Relaxed structures: Ti2HfCN2

In Ti2HfCN2, every Ti atom was replaced by Zr or Nb. Each began in the structure of Ti2HfCN2, and the atoms and the lattice relaxed within its symmetry.

Nb2HfCN2 (I4/mmm), relaxed in r2SCAN:
{"group": "I4/mmm", "cell": {"a": 3.179, "c": 13.385}, "sites": [["C", "2b", 0, 0, 0.5], ["Hf", "2a", 0, 0, 0], ["N", "4e", 0, 0, 0.1692], ["Nb", "4e", 0, 0, 0.3395]]}

Zr2HfCN2 (I4/mmm), held on the lattice of Ti2HfCN2, relaxed in r2SCAN:
{"group": "I4/mmm", "cell": {"a": 3.122, "c": 13.001}, "sites": [["C", "2b", 0, 0, 0.5], ["Hf", "2a", 0, 0, 0], ["N", "4e", 0, 0, 0.1662], ["Zr", "4e", 0, 0, 0.3341]]}
